Relaxed structures: SiTe2

In SiTe2, one Te atom in 18 was replaced by Cl or Br. All runs used one cell of 27 atoms, in which the atoms and the lattice relaxed.

SiTe2 (P-3m1), relaxed in rev-vdW-DF2 (VASP):
{"group": "P-3m1", "cell": {"a": 3.785, "c": 6.689}, "sites": [["Si", "1a", 0, 0, 0], ["Te", "2d", "1/3", "2/3", 0.7537]]}

SiTe2 (P-3m1), relaxed in optPBE-vdW (VASP):
{"group": "P-3m1", "cell": {"a": 3.832, "c": 6.906}, "sites": [["Si", "1a", 0, 0, 0], ["Te", "2d", "1/3", "2/3", 0.7611]]}

Cl substituting for Te in SiTe2 (P-3m1), 1 in 18, relaxed in r2SCAN+D3(BJ) (VASP):
{"group": "R3m", "cell": {"a": 11.366, "c": 20.025}, "sites": [["Cl", "3a", 0, 0, 0.9621], ["Si", "9b", 0.0999, 0.55, 0.5527], ["Si", "9b", 0.1101, 0.2202, 0.5576], ["Si", "9b", 0.1104, 0.5552, 0.8882], ["Te", "3a", 0, 0, 0.3004], ["Te", "3a", 0, 0, 0.6382], ["Te", "9b", 0.2188, 0.1094, 0.8125], ["Te", "9b", 0.2209, 0.1105, 0.1405], ["Te", "9b", 0.2216, 0.1108, 0.4767], ["Te", "18c", 0.0005, 0.3351, 0.6358]]}

Cl substituting for Te in SiTe2 (P-3m1), 1 in 18, relaxed in rev-vdW-DF2 (VASP):
{"group": "R3m", "cell": {"a": 11.383, "c": 19.86}, "sites": [["Cl", "3a", 0, 0, 0.9639], ["Si", "9b", 0.1009, 0.5504, 0.554], ["Si", "9b", 0.11, 0.22, 0.5572], ["Si", "9b", 0.11, 0.555, 0.8873], ["Te", "3a", 0, 0, 0.3027], ["Te", "3a", 0, 0, 0.6403], ["Te", "9b", 0.2185, 0.1092, 0.8102], ["Te", "9b", 0.221, 0.1105, 0.4735], ["Te", "9b", 0.2219, 0.1109, 0.1382], ["Te", "18c", 0.0003, 0.3328, 0.3053]]}

Cl substituting for Te in SiTe2 (P-3m1), 1 in 18, relaxed in optPBE-vdW (VASP):
{"group": "R3m", "cell": {"a": 11.525, "c": 20.497}, "sites": [["Cl", "3a", 0, 0, 0.963], ["Si", "9b", 0.0994, 0.5497, 0.5534], ["Si", "9b", 0.1099, 0.555, 0.8873], ["Si", "9b", 0.11, 0.22, 0.5576], ["Te", "3a", 0, 0, 0.3], ["Te", "3a", 0, 0, 0.6383], ["Te", "9b", 0.2182, 0.1091, 0.8127], ["Te", "9b", 0.221, 0.1105, 0.4762], ["Te", "9b", 0.2221, 0.111, 0.1402], ["Te", "18c", 0.0014, 0.3341, 0.9694]]}

Br substituting for Te in SiTe2 (P-3m1), 1 in 18, relaxed in r2SCAN+D3(BJ) (VASP):
{"group": "R3m", "cell": {"a": 11.387, "c": 20.059}, "sites": [["Br", "3a", 0, 0, 0.9704], ["Si", "9b", 0.0983, 0.5492, 0.5529], ["Si", "9b", 0.1101, 0.2202, 0.5573], ["Si", "9b", 0.1102, 0.5551, 0.8874], ["Te", "3a", 0, 0, 0.2993], ["Te", "3a", 0, 0, 0.6375], ["Te", "9b", 0.2186, 0.1093, 0.813], ["Te", "9b", 0.2213, 0.1107, 0.4763], ["Te", "9b", 0.2215, 0.1108, 0.14], ["Te", "18c", 0.0017, 0.3346, 0.9686]]}

Br substituting for Te in SiTe2 (P-3m1), 1 in 18, relaxed in rev-vdW-DF2 (VASP):
{"group": "R3m", "cell": {"a": 11.404, "c": 19.893}, "sites": [["Br", "3a", 0, 0, 0.9724], ["Si", "9b", 0.099, 0.5495, 0.5542], ["Si", "9b", 0.11, 0.555, 0.8864], ["Si", "9b", 0.11, 0.22, 0.5571], ["Te", "3a", 0, 0, 0.3014], ["Te", "3a", 0, 0, 0.64], ["Te", "9b", 0.2184, 0.1092, 0.8107], ["Te", "9b", 0.2204, 0.1102, 0.4733], ["Te", "9b", 0.2219, 0.4438, 0.8041], ["Te", "18c", 0.0012, 0.3362, 0.9715]]}

Br substituting for Te in SiTe2 (P-3m1), 1 in 18, relaxed in optPBE-vdW (VASP):
{"group": "R3m", "cell": {"a": 11.546, "c": 20.549}, "sites": [["Br", "3a", 0, 0, 0.9714], ["Si", "9b", 0.0977, 0.5488, 0.5536], ["Si", "9b", 0.1098, 0.5549, 0.8865], ["Si", "9b", 0.11, 0.22, 0.5573], ["Te", "3a", 0, 0, 0.2988], ["Te", "3a", 0, 0, 0.6377], ["Te", "9b", 0.2181, 0.109, 0.8133], ["Te", "9b", 0.2207, 0.1103, 0.476], ["Te", "9b", 0.2219, 0.4439, 0.8064], ["Te", "18c", 0.0008, 0.3314, 0.3021]]}
